Relaxed structures: Ag4Cu5Sn2Sb

Biaxial strain was applied to Ag4Cu5Sn2Sb in the (001) plane. Positive strain is tensile. Indices refer to the conventional cell of the ordered crystal (Cm). The atoms and the rest of the lattice relaxed, so that the only stress is the imposed one.

Ag4Cu5Sn2Sb (Cm), unstable to distortion according to a learned potential, relaxed in r2SCAN (GPAW):
{"group": "Cm", "cell": {"a": 14.653, "b": 4.176, "c": 7.532, "beta": 120.91}, "sites": [["Ag", "2a", 0.1681, 0.5, 0.1765], ["Ag", "2a", 0.3337, 0, 0.8453], ["Ag", "2a", 0.4975, 0.5, 0.4823], ["Ag", "2a", 0.4981, 0, 0.7473], ["Cu", "2a", 0.1636, 0, 0.9157], ["Cu", "2a", 0.1751, 0, 0.4248], ["Cu", "2a", 0.3265, 0.5, 0.0773], ["Cu", "2a", 0.3367, 0.5, 0.5855], ["Cu", "2a", 0.4991, 0, 0.2499], ["Sb", "2a", 0.171, 0.5, 0.6585], ["Sn", "2a", 0.0017, 0, 0.0195], ["Sn", "2a", 0.3287, 0, 0.3174]]}

Ag4Cu5Sn2Sb (Cm), -1.5% biaxial strain in the (001) plane, relaxed in PBEsol (VASP):
{"group": "Cm", "cell": {"a": 14.261, "b": 4.041, "c": 7.702, "beta": 121.15}, "sites": [["Ag", "2a", 0.0009, 0.5, 0.2513], ["Ag", "2a", 0.0017, 0, 0.516], ["Ag", "2a", 0.1667, 0.5, 0.1568], ["Ag", "2a", 0.3325, 0, 0.8252], ["Cu", "2a", 0.0008, 0.5, 0.7501], ["Cu", "2a", 0.1653, 0, 0.4179], ["Cu", "2a", 0.1732, 0, 0.923], ["Cu", "2a", 0.3261, 0.5, 0.5772], ["Cu", "2a", 0.3343, 0.5, 0.0806], ["Sb", "2a", 0.3298, 0, 0.3405], ["Sn", "2a", 0.17, 0.5, 0.6793], ["Sn", "2a", 0.4988, 0.5, 0.9821]]}

Ag4Cu5Sn2Sb (Cm), -3% biaxial strain in the (001) plane, relaxed in PBEsol (VASP):
{"group": "Cm", "cell": {"a": 14.046, "b": 3.979, "c": 7.836, "beta": 120.56}, "sites": [["Ag", "2a", 0.0003, 0.5, 0.2505], ["Ag", "2a", 0.0017, 0, 0.5161], ["Ag", "2a", 0.1668, 0.5, 0.1568], ["Ag", "2a", 0.3329, 0, 0.8261], ["Cu", "2a", 0.0011, 0.5, 0.7509], ["Cu", "2a", 0.1665, 0, 0.4214], ["Cu", "2a", 0.1731, 0, 0.9225], ["Cu", "2a", 0.3272, 0.5, 0.579], ["Cu", "2a", 0.3324, 0.5, 0.076], ["Sb", "2a", 0.3298, 0, 0.3406], ["Sn", "2a", 0.1692, 0.5, 0.6775], ["Sn", "2a", 0.499, 0.5, 0.9826]]}

Ag4Cu5Sn2Sb (Cm), -4.5% biaxial strain in the (001) plane, relaxed in PBEsol (VASP) (doubtful):
{"group": "Cm", "cell": {"a": 13.828, "b": 3.918, "c": 7.968, "beta": 119.52}, "sites": [["Ag", "2a", 0.0017, 0, 0.516], ["Ag", "2a", 0.167, 0.5, 0.1564], ["Ag", "2a", 0.3331, 0, 0.8267], ["Ag", "2a", 0.4998, 0, 0.25], ["Cu", "2a", 0.0014, 0.5, 0.7515], ["Cu", "2a", 0.1676, 0, 0.4245], ["Cu", "2a", 0.1725, 0, 0.9216], ["Cu", "2a", 0.3292, 0.5, 0.5825], ["Cu", "2a", 0.3302, 0.5, 0.0702], ["Sb", "2a", 0.3298, 0, 0.3413], ["Sn", "2a", 0.1686, 0.5, 0.6756], ["Sn", "2a", 0.4992, 0.5, 0.9837]]}

Ag4Cu5Sn2Sb (Cm), -4.5% biaxial strain in the (001) plane, relaxed in r2SCAN (GPAW):
{"group": "Cm", "cell": {"a": 13.991, "b": 3.988, "c": 7.964, "beta": 119.24}, "sites": [["Ag", "2a", 0.0003, 0.5, 0.2512], ["Ag", "2a", 0.002, 0, 0.5187], ["Ag", "2a", 0.1668, 0.5, 0.1548], ["Ag", "2a", 0.3333, 0, 0.8253], ["Cu", "2a", 0.0041, 0.5, 0.7556], ["Cu", "2a", 0.1676, 0, 0.4255], ["Cu", "2a", 0.1718, 0, 0.9206], ["Cu", "2a", 0.3269, 0.5, 0.5782], ["Cu", "2a", 0.3303, 0.5, 0.0693], ["Sb", "2a", 0.3292, 0, 0.3418], ["Sn", "2a", 0.1694, 0.5, 0.677], ["Sn", "2a", 0.4981, 0.5, 0.9819]]}

Ag4Cu5Sn2Sb (Cm), -4.5% biaxial strain in the (001) plane, other dimensions held, relaxed in PBEsol (VASP):
{"group": "Cm", "cell": {"a": 13.831, "b": 3.918, "c": 7.481, "beta": 120.4}, "sites": [["Ag", "2a", 0.0007, 0.5, 0.2513], ["Ag", "2a", 0.0017, 0, 0.5157], ["Ag", "2a", 0.1669, 0.5, 0.1579], ["Ag", "2a", 0.3324, 0, 0.8259], ["Cu", "2a", 0.0007, 0.5, 0.7499], ["Cu", "2a", 0.1652, 0, 0.4177], ["Cu", "2a", 0.1722, 0, 0.9221], ["Cu", "2a", 0.3269, 0.5, 0.5773], ["Cu", "2a", 0.3348, 0.5, 0.082], ["Sb", "2a", 0.3299, 0, 0.3392], ["Sn", "2a", 0.1699, 0.5, 0.6785], ["Sn", "2a", 0.4987, 0.5, 0.9825]]}
